Relaxed structures: SnSi2N4

In SnSi2N4, one Si atom in 8 (site 2 of 2) was replaced by B or Sb. All runs used one cell of 28 atoms, in which the atoms and the lattice relaxed.

B substituting for Si (site 2 of 2) in SnSi2N4 (P21/m), 1 in 8, spin-polarized, relaxed in r2SCAN (VASP):
28
Lattice="0 -6.0601 0 7.8973 0 -0.0282 3.9244 3.03 7.0221" pbc="T T T"
N 2.456 -0.758 0.017
N 2.587 -3.788 0.065
Sn 5.337 -3.788 1.232
Sn 5.437 -0.758 1.16
Si 2.225 -0.758 1.697
Si 2.234 -3.788 1.753
N 1.429 -2.271 2.146
N 1.429 0.756 2.146
N 6.997 -3.788 2.44
N 3.814 -0.758 2.379
N 6.996 -0.758 2.476
N 3.786 -3.788 2.578
Si 7.773 -2.281 2.894
Si 7.773 0.766 2.894
B 3.961 -3.788 4.141
Si 4.032 -0.758 4.099
N 4.74 -2.334 4.522
N 4.74 0.819 4.522
N 8.025 -2.291 4.592
N 8.025 0.776 4.592
N 10.458 -3.788 4.799
N 10.366 -0.758 4.791
Si 9.623 -2.286 5.258
Si 9.623 0.771 5.258
Sn 6.361 -2.273 5.769
Sn 6.361 0.758 5.769
N 9.457 -2.253 6.964
N 9.457 0.738 6.964

B substituting for Si (site 2 of 2) in SnSi2N4 (P21/m), 1 in 8, spin-polarized, relaxed in PBEsol (Quantum ESPRESSO):
28
Lattice="0 -6.0638 0 7.8905 0 -0.0282 3.921 3.0319 7.0392" pbc="T T T"
N 2.473 -0.758 0.032
N 2.619 -3.79 0.086
Sn 5.42 -0.758 1.148
Sn 5.3 -3.79 1.223
Si 2.215 -0.758 1.718
Si 2.238 -3.79 1.782
N 1.413 -2.272 2.156
N 1.413 0.757 2.156
N 6.966 -3.79 2.449
N 3.812 -0.758 2.386
N 6.964 -0.758 2.493
N 3.785 -3.79 2.591
Si 7.743 -2.284 2.902
Si 7.743 0.768 2.902
B 3.977 -3.79 4.135
Si 4.047 -0.758 4.104
N 4.741 -2.345 4.534
N 4.741 0.829 4.534
N 8.012 -2.295 4.606
N 8.012 0.779 4.606
N 10.456 -3.79 4.788
N 10.358 -0.758 4.781
Si 9.622 -2.289 5.256
Si 9.622 0.773 5.256
Sn 6.353 -2.271 5.798
Sn 6.353 0.755 5.798
N 9.481 -2.252 6.968
N 9.481 0.736 6.968

Sb substituting for Si (site 2 of 2) in SnSi2N4 (P21/m), 1 in 8, relaxed in r2SCAN (VASP):
28
Lattice="0 -6.2892 0 8.0341 0 0.0547 4.067 3.1446 7.1361" pbc="T T T"
N 2.585 -3.931 0.076
N 2.578 -0.786 0.097
Sn 5.581 -3.931 1.136
Sn 5.485 -0.786 1.252
Si 2.322 -3.931 1.758
Si 2.31 -0.786 1.794
N 1.51 -2.366 2.182
N 1.51 0.793 2.182
N 3.949 -3.931 2.358
N 7.167 -3.931 2.483
N 3.882 -0.786 2.537
N 7.185 -0.786 2.461
Si 7.948 -2.354 2.947
Si 7.948 0.782 2.947
Sb 4.372 -3.931 4.3
Si 4.053 -0.786 4.257
N 8.157 -2.359 4.665
N 8.157 0.786 4.665
N 4.953 -2.087 4.849
N 4.953 0.515 4.849
N 10.478 -3.931 4.958
N 10.482 -0.786 4.966
Si 9.721 -2.364 5.383
Si 9.721 0.792 5.383
Sn 6.613 -2.355 5.992
Sn 6.613 0.782 5.992
N 9.593 -2.388 7.102
N 9.593 0.816 7.102

Sb substituting for Si (site 2 of 2) in SnSi2N4 (P21/m), 1 in 8, relaxed in PBEsol (Quantum ESPRESSO):
28
Lattice="0 -6.2927 0 8.0374 0 0.0608 4.0739 3.1464 7.1686" pbc="T T T"
N 2.569 -3.933 0.097
N 2.573 -0.787 0.117
Sn 5.58 -3.933 1.135
Sn 5.478 -0.787 1.252
Si 2.31 -3.933 1.787
Si 2.298 -0.787 1.822
N 1.499 -2.367 2.206
N 1.499 0.794 2.206
N 3.949 -3.933 2.363
N 7.146 -3.933 2.517
N 7.175 -0.787 2.478
N 3.882 -0.787 2.551
Si 7.93 -2.354 2.973
Si 7.93 0.781 2.973
Sb 4.389 -3.933 4.305
Si 4.082 -0.787 4.27
N 8.163 -2.356 4.692
N 8.163 0.783 4.692
N 4.999 -2.094 4.845
N 4.999 0.521 4.845
N 10.488 -3.933 4.969
N 10.507 -0.787 4.99
Si 9.738 -2.365 5.398
Si 9.738 0.792 5.398
Sn 6.635 -2.354 6.041
Sn 6.635 0.781 6.041
N 9.602 -2.39 7.124
N 9.602 0.817 7.124
